Relaxed structures: Mo4SSeTe6

One point defect at a time was put into Mo4SSeTe6: Te vacancy (site 3 of 6); Te vacancy (site 4 of 6). The perfect cell has 24 atoms. Its lattice was held, and the atoms relaxed.

Mo4SSeTe6 (Pm), relaxed in rev-vdW-DF2 (VASP):
{"group": "Pm", "cell": {"a": 5.987, "b": 3.457, "c": 13.722, "beta": 90.01}, "sites": [["Mo", "1a", 0.0001, 0, 0.2448], ["Mo", "1a", 0.6722, 0, 0.764], ["Mo", "1b", 0.1615, 0.5, 0.7637], ["Mo", "1b", 0.4996, 0.5, 0.2444], ["S", "1a", 0.0004, 0, 0.8693], ["Se", "1b", 0.5, 0.5, 0.8808], ["Te", "1a", 0.0006, 0, 0.626], ["Te", "1a", 0.6663, 0, 0.3788], ["Te", "1a", 0.6672, 0, 0.11], ["Te", "1b", 0.1657, 0.5, 0.1097], ["Te", "1b", 0.1669, 0.5, 0.3789], ["Te", "1b", 0.4996, 0.5, 0.6297]]}

A neutral Te vacancy (site 3 of 6) in Mo4SSeTe6 (Pm), 24-atom cell, relaxed in rev-vdW-DF2 (VASP):
23
Lattice="-5.987 3.4568 0.0006 5.987 3.4568 -0.0006 0.0019 3.4568 -13.7215" pbc="T T T"
Te 0.992 5.188 -12.22
Te -1.993 6.914 -12.209
Te 3.989 6.914 -12.218
Te 0.992 8.64 -12.22
Mo -0.001 3.457 -10.373
Mo -2.999 5.183 -10.368
Mo 2.988 5.188 -10.369
Mo 0.003 6.914 -10.362
Te -1.994 3.457 -8.524
Te -4.992 5.191 -8.521
Te 0.995 5.179 -8.521
Te -2 6.914 -8.529
Te -2.989 5.191 -5.064
Te 2.998 5.18 -5.065
Te -0.01 6.914 -5.132
Mo 0.924 1.768 -3.231
Mo -1.879 3.457 -3.23
Mo 4.037 3.457 -3.22
Mo 0.924 5.145 -3.231
S 0.016 3.457 -1.769
S 0.051 6.914 -1.798
Se -3.01 5.15 -1.649
Se 2.977 5.221 -1.65

A neutral Te vacancy (site 4 of 6) in Mo4SSeTe6 (Pm), 24-atom cell, relaxed in rev-vdW-DF2 (VASP):
23
Lattice="-5.987 3.4568 0.0006 5.987 3.4568 -0.0006 0.0019 3.4568 -13.7215" pbc="T T T"
Te -1.968 6.913 -12.216
Te 4.019 6.914 -12.216
Te 1.017 8.642 -12.22
Mo 0.083 3.559 -10.373
Mo -2.972 5.185 -10.392
Mo 2.9 5.185 -10.376
Mo 0.083 6.811 -10.373
Te -1.956 3.425 -8.588
Te -5.003 5.185 -8.587
Te -1.956 6.945 -8.588
Te 1.023 5.185 -8.45
Te -0.018 3.457 -5.114
Te -3.015 5.185 -5.064
Te 2.977 5.185 -5.059
Te -0.018 6.914 -5.114
Mo 0.946 1.728 -3.226
Mo -1.983 3.46 -3.217
Mo 4.004 3.454 -3.218
Mo 0.948 5.185 -3.226
S -0.016 3.457 -1.777
S -0.016 6.914 -1.777
Se -3.024 5.185 -1.613
Se 2.974 5.185 -1.616
